Relaxed structures: FeCo6Ge

One point defect at a time was put into FeCo6Ge: Fe-on-Co antisite (site 1 of 2); H interstitial. The perfect cell has 24 atoms. Its lattice was held, and the atoms relaxed.

FeCo6Ge (P-6m2), spin-polarized, relaxed in r2SCAN:
{"group": "P-6m2", "cell": {"a": 5.008, "c": 4.102}, "sites": [["Co", "3j", 0.0022, 0.5011, 0], ["Co", "3k", 0.167, 0.334, 0.5], ["Fe", "1a", 0, 0, 0], ["Ge", "1f", "2/3", "1/3", 0.5]]}

A neutral Fe-on-Co antisite (site 1 of 2) in FeCo6Ge (P-6m2), 24-atom cell, spin-polarized, relaxed in r2SCAN (doubtful: the cells may differ in a second way, such as a distortion that only some of them made, so their differences needn't come from the stated change):
24
Lattice="-2.5042 4.3375 4.1016 -2.5042 -4.3375 4.1016 5.0085 0 4.1016" pbc="T T T"
Co 0.006 -1.409 2.032
Co -1.203 0.695 2.051
Co 1.223 0.699 2.07
Fe -1.143 -2.231 4.102
Co 1.268 -2.13 4.084
Co -2.491 -0.015 4.086
Co 2.503 0.037 4.113
Co -1.285 2.151 4.09
Fe 0.013 0.063 4.242
Co 1.201 -3.604 6.104
Ge -2.519 -1.389 6.148
Ge 2.447 -1.462 6.157
Co -0.045 -1.448 6.188
Co 1.296 0.721 6.187
Co -1.287 0.762 6.2
Ge 0.057 2.859 6.152
Co -1.238 -2.163 8.184
Co 1.272 -2.173 8.219
Co -2.53 -0.033 8.221
Fe -0.005 0.003 8.203
Co 1.255 2.153 8.222
Co 0.024 -1.483 10.219
Co 1.231 0.763 10.218
Fe -0.048 -0.042 12.164

A neutral Fe-on-Co antisite (site 1 of 2) in FeCo6Ge (P-6m2), 24-atom cell, spin-polarized, relaxed in PBEsol:
24
Lattice="-2.4828 4.3003 4.0146 -2.4828 -4.3003 4.0146 4.9655 0 4.0146" pbc="T T T"
Co -0.005 -1.428 2.001
Co -1.237 0.714 2.007
Co 1.235 0.718 2.014
Fe -1.199 -2.174 4.015
Co 1.242 -2.147 4.012
Co -2.478 0 4.012
Fe 0.01 0.019 4.024
Co 2.486 0.011 4.014
Co -1.249 2.142 4.015
Co 1.249 2.145 4.017
Co 1.237 -3.581 6.019
Ge -2.493 -1.428 6.029
Co -0.007 -1.427 6.032
Ge 2.472 -1.427 6.015
Co -1.245 0.719 6.025
Co 1.241 0.72 6.026
Ge -0.003 2.868 6.022
Co 2.48 2.866 6.017
Co 1.243 -2.154 8.032
Co -2.485 -0.002 8.032
Fe 0 0 8.029
Co 1.25 2.146 8.027
Fe 2.471 4.282 8.019
Co 1.233 0.719 10.027

A neutral H interstitial in FeCo6Ge (P-6m2), 24-atom cell, spin-polarized, relaxed in r2SCAN:
{"group": "R3", "cell": {"a": 8.675, "c": 12.305}, "sites": [["Co", "9b", 0.0002, 0.8351, 0.6667], ["Co", "9b", 0.0013, 0.167, 0.1651], ["Co", "9b", 0.1627, 0.6669, 0.6688], ["Co", "9b", 0.1647, 0.497, 0.4977], ["Co", "9b", 0.165, 0.1649, 0.3334], ["Co", "9b", 0.1658, 0.0003, 0.4981], ["Fe", "9b", 0.0001, 0.3336, 0.0023], ["Ge", "9b", 0.0001, 0.6662, 0.5014], ["H", "3a", 0, 0, 0.9188]]}

A neutral H interstitial in FeCo6Ge (P-6m2), 24-atom cell, spin-polarized, relaxed in PBEsol:
{"group": "R3", "cell": {"a": 8.601, "c": 12.044}, "sites": [["Co", "9b", 0, 0.8309, 0.0018], ["Co", "9b", 0.0004, 0.8348, 0.3334], ["Co", "9b", 0.0008, 0.1672, 0.1673], ["Co", "9b", 0.1636, 0.4968, 0.4983], ["Co", "9b", 0.1658, 0.1654, 0.6661], ["Co", "9b", 0.1669, 0.0007, 0.4999], ["Fe", "9b", 0.0001, 0.334, 0.0003], ["Ge", "9b", 0.0007, 0.6669, 0.5002], ["H", "3a", 0, 0, 0.9175]]}
